Relaxed structures: W3S5Se

One point defect at a time was put into a sheet of W3S5Se: S vacancy (site 5 of 5); W vacancy (next to 5 S and 1 Se); W vacancy (next to 4 S and 2 Se). The perfect cell has 27 atoms. Its lattice was held, and the atoms relaxed.

A sheet of W3S5Se, relaxed in PBEsol (GPAW):
27
Lattice="7.1725 6.2179 0 -8.9688 3.1094 0 0 0 16.3067" pbc="T T F"
S 0.598 1.727 6.545
S -2.388 2.765 6.499
S -5.387 3.799 6.506
S 2.983 3.799 6.506
S -0.001 4.836 6.545
S -2.987 5.874 6.499
S 5.383 5.873 6.499
S 2.384 6.908 6.506
S -0.6 7.946 6.545
W -2.99 1.036 8.058
W -5.962 2.076 8.081
W -0.616 3.106 8.085
W -3.588 4.146 8.058
W 4.782 4.145 8.058
W -6.561 5.185 8.081
W 1.809 5.185 8.081
W -1.214 6.215 8.085
W 7.156 6.215 8.085
S -2.416 2.759 9.627
S -5.36 3.804 9.632
S 3.01 3.804 9.632
S -3.015 5.868 9.627
S 5.355 5.868 9.627
S 2.412 6.913 9.632
Se 0.599 1.728 9.811
Se 0.001 4.837 9.811
Se -0.598 7.946 9.811

A neutral S vacancy (site 5 of 5) in a sheet of W3S5Se, 27-atom cell, relaxed in PBEsol (GPAW):
26
Lattice="7.1725 6.2179 0 -8.9688 3.1094 0 0 0 16.3067" pbc="T T F"
S -2.324 2.738 6.507
S -5.453 3.819 6.511
S 2.929 3.756 6.511
S -2.988 5.873 6.462
S 5.433 5.921 6.507
S 2.384 6.908 6.521
S 0.014 4.77 6.551
S -0.61 8.013 6.551
W -3.588 4.147 8.028
W -4.187 7.253 8.028
W 0.006 0.063 8.119
W -2.967 1.041 8.062
W -5.977 2.095 8.083
W 2.341 2.063 8.114
W -0.57 3.053 8.119
W 1.802 5.162 8.083
W -1.216 6.215 8.054
S -2.401 2.781 9.62
S -5.36 3.832 9.626
S 3.02 3.779 9.626
S -3.014 5.868 9.584
S 5.377 5.853 9.62
S 2.41 6.913 9.621
Se -0.022 4.827 9.803
Se -0.623 7.946 9.803
Se 0.603 1.728 9.884

A neutral W vacancy (next to 5 S and 1 Se) in a sheet of W3S5Se, 27-atom cell, relaxed in PBEsol (GPAW):
26
Lattice="7.1725 6.2179 0 -8.9688 3.1094 0 0 0 16.3067" pbc="T T F"
S 0.411 1.691 6.363
S -2.468 2.781 6.502
S 0 4.846 6.519
S 5.315 5.829 6.502
S 2.388 6.909 6.52
S -0.595 7.937 6.519
S 2.926 3.732 6.64
S -5.465 3.84 6.64
S -3.062 5.859 6.576
W -0.018 0.03 7.988
W -0.605 3.075 7.988
W -2.99 1.036 8.061
W -5.939 2.091 8.078
W -3.618 4.119 8.148
W 4.744 4.159 8.148
W 1.836 5.18 8.078
W -1.225 6.213 8.084
Se 0.865 1.779 9.554
S -2.334 2.727 9.616
S 5.419 5.928 9.616
S 2.419 6.915 9.645
S -5.288 3.729 9.726
S 3.049 3.9 9.726
S -3.001 5.871 9.678
Se 0.014 4.794 9.768
Se -0.601 7.991 9.768
